La2YB6 (R-3m)

La2YB6 was derived from YB2 (P6/mmm) by replacing 66.7% of the Y by La in an ordered pattern.

VASP relaxed the cell in PBEsol, with PBE PAW potentials (B, Y_sv, La), a 520 eV cutoff, Gaussian smearing of 0.1 eV. A copy was also relaxed with the machine-learned potential PET-OMat-S and r2SCAN (VASP).

Computing times, on virtual CPUs of a shared AMD EPYC server
Method | k-points | One run
PBEsol (VASP) | 7×7×7 | 3.4 min on 1 CPU
r2SCAN (VASP) | 7×7×7 | 22 min on 2 CPUs
RPA@r2SCAN (VASP) | n/a | 63 min on 16 CPUs
PET-OMat-S | n/a | under 1 s on 1 CPU
One run is the wall time to compute the 9-atom cell from scratch, at fixed geometry with those k-points, plus any analysis of its bands, orbitals and charges, which differs between methods. The RPA's time for a cell covers about twenty starts of its program, on the primitive cell and several k-meshes, which count as one run.

The density of states is a broadened average over interpolated bands, and can be 20% or more from the value at the Fermi level itself.

The crystal is trigonal (R-3m). Its primitive cell in extended XYZ format, in Å:
9
Lattice="-1.6463 -2.8514 4.1313 3.2925 0 4.1313 -1.6463 2.8514 4.1313" pbc="T T T"
B -1.605 -0.975 6.197
B -0.042 1.877 6.197
B 1.646 -0.902 6.197
B -0.042 -1.877 6.197
B 1.646 0.902 6.197
B -1.605 0.975 6.197
La 0 0 12.328
La 0 0 8.328
Y 0 0 4.131

At 0 K, PBEsol finds no imaginary vibration at the zone centre. Its PBEsol energy of mixing from YB2 and LaB2 in the P6/mmm structure is +46 meV/atom. The RPA's numerical error is about 5 meV per atom in a crystal with a clear gap and 15 in one without, or at times three times that, so it doesn't resolve smaller differences. In RPA@r2SCAN (VASP), at the PBEsol geometry and so with some strain energy, this crystal's formation energy from the elements is −0.334 eV/atom, and its energy of mixing from YB2 and LaB2 in the P6/mmm structure is 35.0 meV/atom.

Formation energy (eV/atom): PBEsol gives −0.344, PET-OMat-S gives −0.287, r2SCAN gives −0.347
Volume per atom (Å³): PBEsol gives 12.93, PET-OMat-S gives 13.24, r2SCAN gives 13.42
Bulk modulus (GPa): PBEsol gives 136, PET-OMat-S gives 115, r2SCAN gives 127
Density of states within 0.4 eV of E_F (states/eV per atom): PBEsol gives 0.49, r2SCAN gives 0.44
Shear modulus (GPa): PBEsol gives 95, PET-OMat-S gives 115, r2SCAN gives 78
Debye temperature from elasticity (K): PBEsol gives 551, PET-OMat-S gives 604, r2SCAN gives 503

It has no band gap in PBEsol, and the states at the Fermi level are mainly B p and La d.